V2AgO6 (P-1)

The starting structure is a calculated one, made by putting other elements into a structure from the Materials Project or the Crystallography Open Database and relaxing it with the learned potential PET-OMat.

How was it computed?
Our DFT code relaxed the cell in PBEsol, with our DFT code's soft PAW datasets, plane waves to 420 eV, Gaussian smearing of 0.02 eV. That geometry also served for the hybrid HSE06 (our DFT code). A copy was also relaxed with the machine-learned potential SevenNet-0.

Computing times, on virtual CPUs of a shared AMD EPYC server
Method | k-points | One run
PBEsol (our DFT code) | 8×5×4 | 60 s on 1 CPU
r2SCAN (VASP) | 8×5×4 | not given
HSE06 (our DFT code) | 4×3×2 | 65 s on 1 CPU
HISS (our DFT code) | 4×3×2 | 78 s on 1 CPU
SevenNet-0 | n/a | under 1 s on 1 CPU
One run is the wall time to compute the 9-atom cell from scratch, at fixed geometry with those k-points, plus any analysis of its bands, orbitals and charges, which differs between methods.

The spins were started parallel, and another order may lie lower.

Where are the atoms?
Triclinic, P-1 (No. 2), with a = 3.611 Å, b = 5.136 Å, c = 6.916 Å, α = 78.9°, β = 87.1°, γ = 73.2°
O 2i (0.916, 0.154, 0.259), 2i (0.265, 0.488, 0.398), 2i (0.299, 0.291, 0.875)
V 2i (0.219, 0.539, 0.675)
Ag 1a (0, 0, 0)

V has 5 O at 1.66 to 1.98 Å; Ag has 6 O at 2.07 to 2.63 Å.

What does the calculation predict?
Property | PBEsol | HSE06 | SevenNet-0
Band gap (eV) | 0.13 | 1.85 | n/a
Formation energy (eV/atom) | −1.842 | n/a | n/a
Spin moment per atom (μB) | 0.11 | 0.11 | n/a
Volume per atom (Å³) | 13.39 | n/a | 14.71
Bulk modulus (GPa) | 37 | n/a | 26
Shear modulus (GPa) | 25 | n/a | 15

The PBEsol gap is so narrow that the bands may be crossed or inverted. The hybrid HISS in our DFT code disagrees on the band gap, giving 2.76 eV. r2SCAN in our DFT code has no result, as its relaxation didn't settle in 14 steps.

What is known of its stability?
At 0 K, PBEsol finds no imaginary vibration at the zone centre, though SevenNet-0 finds it unstable, with imaginary vibration in a supercell of 72 atoms (down to 72i cm⁻¹).